Relaxed structures: ScPt5In2

Biaxial strain was applied to ScPt5In2 in the (001) plane. Positive strain is tensile. The atoms and the rest of the lattice relaxed, so that the only stress is the imposed one.

ScPt5In2 (I4/mmm), -1.5% biaxial strain in the (001) plane, relaxed in r2SCAN (VASP):
{"group": "I4/mmm", "cell": {"a": 4.076, "c": 15.924}, "sites": [["In", "4e", 0, 0, 0.2544], ["Pt", "2b", 0, 0, 0.5], ["Pt", "8g", 0, 0.5, 0.1248], ["Sc", "2a", 0, 0, 0]]}

ScPt5In2 (I4/mmm), -1.5% biaxial strain in the (001) plane, relaxed in PBEsol (VASP):
{"group": "I4/mmm", "cell": {"a": 4.04, "c": 15.869}, "sites": [["In", "4e", 0, 0, 0.2544], ["Pt", "2b", 0, 0, 0.5], ["Pt", "8g", 0, 0.5, 0.1241], ["Sc", "2a", 0, 0, 0]]}

ScPt5In2 (I4/mmm), -0.75% biaxial strain in the (001) plane, relaxed in r2SCAN (VASP):
{"group": "I4/mmm", "cell": {"a": 4.107, "c": 15.779}, "sites": [["In", "4e", 0, 0, 0.2543], ["Pt", "2b", 0, 0, 0.5], ["Pt", "8g", 0, 0.5, 0.125], ["Sc", "2a", 0, 0, 0]]}

ScPt5In2 (I4/mmm), -0.75% biaxial strain in the (001) plane, relaxed in PBEsol (VASP):
{"group": "I4/mmm", "cell": {"a": 4.071, "c": 15.725}, "sites": [["In", "4e", 0, 0, 0.2542], ["Pt", "2b", 0, 0, 0.5], ["Pt", "8g", 0, 0.5, 0.1243], ["Sc", "2a", 0, 0, 0]]}

ScPt5In2 (I4/mmm), +0.75% biaxial strain in the (001) plane, relaxed in r2SCAN (VASP):
{"group": "I4/mmm", "cell": {"a": 4.169, "c": 15.495}, "sites": [["In", "4e", 0, 0, 0.2541], ["Pt", "2b", 0, 0, 0.5], ["Pt", "8g", 0, 0.5, 0.1251], ["Sc", "2a", 0, 0, 0]]}

ScPt5In2 (I4/mmm), +0.75% biaxial strain in the (001) plane, relaxed in PBEsol (VASP):
{"group": "I4/mmm", "cell": {"a": 4.132, "c": 15.433}, "sites": [["In", "4e", 0, 0, 0.2539], ["Pt", "2b", 0, 0, 0.5], ["Pt", "8g", 0, 0.5, 0.1245], ["Sc", "2a", 0, 0, 0]]}

ScPt5In2 (I4/mmm), +1.5% biaxial strain in the (001) plane, relaxed in r2SCAN (VASP):
{"group": "I4/mmm", "cell": {"a": 4.2, "c": 15.355}, "sites": [["In", "4e", 0, 0, 0.254], ["Pt", "2b", 0, 0, 0.5], ["Pt", "8g", 0, 0.5, 0.1251], ["Sc", "2a", 0, 0, 0]]}

ScPt5In2 (I4/mmm), +1.5% biaxial strain in the (001) plane, relaxed in PBEsol (VASP):
{"group": "I4/mmm", "cell": {"a": 4.163, "c": 15.294}, "sites": [["In", "4e", 0, 0, 0.2538], ["Pt", "2b", 0, 0, 0.5], ["Pt", "8g", 0, 0.5, 0.1245], ["Sc", "2a", 0, 0, 0]]}

ScPt5In2 (I4/mmm), +1.5% biaxial strain in the (001) plane, other dimensions held, relaxed in r2SCAN (VASP):
{"group": "I4/mmm", "cell": {"a": 4.2, "c": 15.634}, "sites": [["In", "4e", 0, 0, 0.2547], ["Pt", "2b", 0, 0, 0.5], ["Pt", "8g", 0, 0.5, 0.125], ["Sc", "2a", 0, 0, 0]]}

ScPt5In2 (I4/mmm), +1.5% biaxial strain in the (001) plane, other dimensions held, relaxed in PBEsol (VASP):
{"group": "I4/mmm", "cell": {"a": 4.163, "c": 15.577}, "sites": [["In", "4e", 0, 0, 0.2544], ["Pt", "2b", 0, 0, 0.5], ["Pt", "8g", 0, 0.5, 0.1243], ["Sc", "2a", 0, 0, 0]]}
